Relaxed structures: GeSi4

In GeSi4, every Ge atom was replaced by C or Sn. Each began in the structure of GeSi4, and the atoms and the lattice relaxed within its symmetry.

GeSi4 (Imma), relaxed in r2SCAN (VASP):
{"group": "Imma", "cell": {"a": 3.876, "b": 3.878, "c": 27.406}, "sites": [["Ge", "4e", 0, 0.25, 0.2234], ["Si", "4e", 0, 0.25, 0.0247], ["Si", "4e", 0, 0.25, 0.426], ["Si", "4e", 0, 0.25, 0.6233], ["Si", "4e", 0, 0.25, 0.8275]]}

GeSi4 (Imma), relaxed in PBEsol (VASP):
{"group": "Imma", "cell": {"a": 3.873, "b": 3.875, "c": 27.375}, "sites": [["Ge", "4e", 0, 0.25, 0.2767], ["Si", "4e", 0, 0.25, 0.074], ["Si", "4e", 0, 0.25, 0.4754], ["Si", "4e", 0, 0.25, 0.6724], ["Si", "4e", 0, 0.25, 0.8767]]}

CSi4 (Imma), unstable to distortion according to a learned potential, relaxed in r2SCAN (VASP):
{"group": "Imma", "cell": {"a": 3.447, "b": 3.726, "c": 25.653}, "sites": [["C", "4e", 0, 0.25, 0.0185], ["Si", "4e", 0, 0.25, 0.2204], ["Si", "4e", 0, 0.25, 0.4449], ["Si", "4e", 0, 0.25, 0.6087], ["Si", "4e", 0, 0.25, 0.8327]]}

SnSi4 (Imma), relaxed in r2SCAN (VASP):
{"group": "Imma", "cell": {"a": 3.956, "b": 4.01, "c": 28.504}, "sites": [["Si", "4e", 0, 0.25, 0.0228], ["Si", "4e", 0, 0.25, 0.4307], ["Si", "4e", 0, 0.25, 0.6152], ["Si", "4e", 0, 0.25, 0.8385], ["Sn", "4e", 0, 0.25, 0.2165]]}

SnSi4 (Imma), relaxed in PBEsol (VASP):
{"group": "Imma", "cell": {"a": 3.905, "b": 4.018, "c": 28.591}, "sites": [["Si", "4e", 0, 0.25, 0.0693], ["Si", "4e", 0, 0.25, 0.4776], ["Si", "4e", 0, 0.25, 0.661], ["Si", "4e", 0, 0.25, 0.8855], ["Sn", "4e", 0, 0.25, 0.2845]]}

SnSi4 (Imma), held on the lattice of GeSi4, relaxed in r2SCAN (VASP):
{"group": "Imma", "cell": {"a": 3.879, "b": 3.881, "c": 27.373}, "sites": [["Si", "4e", 0, 0.25, 0.0689], ["Si", "4e", 0, 0.25, 0.477], ["Si", "4e", 0, 0.25, 0.6607], ["Si", "4e", 0, 0.25, 0.885], ["Sn", "4e", 0, 0.25, 0.2836]]}

SnSi4 (Imma), held on the lattice of GeSi4, relaxed in PBEsol (VASP):
{"group": "Imma", "cell": {"a": 3.877, "b": 3.879, "c": 27.329}, "sites": [["Si", "4e", 0, 0.25, 0.0686], ["Si", "4e", 0, 0.25, 0.4772], ["Si", "4e", 0, 0.25, 0.6603], ["Si", "4e", 0, 0.25, 0.8854], ["Sn", "4e", 0, 0.25, 0.2839]]}
